Relaxed structures: Ag2In

In Ag2In, every In atom was replaced by Cd, Sn or Au. Each began in the structure of Ag2In, and the atoms and the lattice relaxed within its symmetry.

Ag2In (R-3m), relaxed in r2SCAN (our DFT code):
{"group": "R-3m", "cell": {"a": 3.096, "c": 21.065}, "sites": [["Ag", "6c", 0, 0, 0.2198], ["In", "3a", 0, 0, 0]]}

Ag2In (R-3m), relaxed in revPBE (SIESTA):
{"group": "R-3m", "cell": {"a": 3.156, "c": 21.742}, "sites": [["Ag", "6c", 0, 0, 0.2197], ["In", "3a", 0, 0, 0]]}

Ag2Cd (R-3m), relaxed in PBEsol (our DFT code):
{"group": "R-3m", "cell": {"a": 2.933, "c": 21.29}, "sites": [["Ag", "6c", 0, 0, 0.2209], ["Cd", "3a", 0, 0, 0]]}

Ag2Cd (R-3m), relaxed in r2SCAN (our DFT code):
{"group": "R-3m", "cell": {"a": 2.968, "c": 21.568}, "sites": [["Ag", "6c", 0, 0, 0.2207], ["Cd", "3a", 0, 0, 0]]}

Ag2Cd (R-3m), relaxed in revPBE (SIESTA):
{"group": "R-3m", "cell": {"a": 3.042, "c": 22.032}, "sites": [["Ag", "6c", 0, 0, 0.2209], ["Cd", "3a", 0, 0, 0]]}

Ag2Sn (R-3m), relaxed in r2SCAN (our DFT code):
{"group": "R-3m", "cell": {"a": 3.167, "c": 20.922}, "sites": [["Ag", "6c", 0, 0, 0.2189], ["Sn", "3a", 0, 0, 0]]}

Ag2Sn (R-3m), relaxed in revPBE (SIESTA):
{"group": "R-3m", "cell": {"a": 3.22, "c": 21.621}, "sites": [["Ag", "6c", 0, 0, 0.219], ["Sn", "3a", 0, 0, 0]]}

Ag2Au (R-3m), relaxed in PBEsol (our DFT code):
{"group": "R-3m", "cell": {"a": 2.855, "c": 21.35}, "sites": [["Ag", "6c", 0, 0, 0.2216], ["Au", "3a", 0, 0, 0]]}

Ag2Au (R-3m), relaxed in r2SCAN (our DFT code):
{"group": "R-3m", "cell": {"a": 2.884, "c": 21.661}, "sites": [["Ag", "6c", 0, 0, 0.2214], ["Au", "3a", 0, 0, 0]]}

Ag2Au (R-3m), relaxed in revPBE (SIESTA):
{"group": "R-3m", "cell": {"a": 2.949, "c": 22.084}, "sites": [["Ag", "6c", 0, 0, 0.2218], ["Au", "3a", 0, 0, 0]]}

Ag2Cd (R-3m), held on the lattice of Ag2In, relaxed in PBEsol (our DFT code):
{"group": "R-3m", "cell": {"a": 3.06, "c": 20.786}, "sites": [["Ag", "6c", 0, 0, 0.221], ["Cd", "3a", 0, 0, 0]]}

Ag2Cd (R-3m), held on the lattice of Ag2In, relaxed in r2SCAN (our DFT code):
{"group": "R-3m", "cell": {"a": 3.096, "c": 21.061}, "sites": [["Ag", "6c", 0, 0, 0.2209], ["Cd", "3a", 0, 0, 0]]}

Ag2Cd (R-3m), held on the lattice of Ag2In, relaxed in revPBE (SIESTA):
{"group": "R-3m", "cell": {"a": 3.157, "c": 21.736}, "sites": [["Ag", "6c", 0, 0, 0.221], ["Cd", "3a", 0, 0, 0]]}
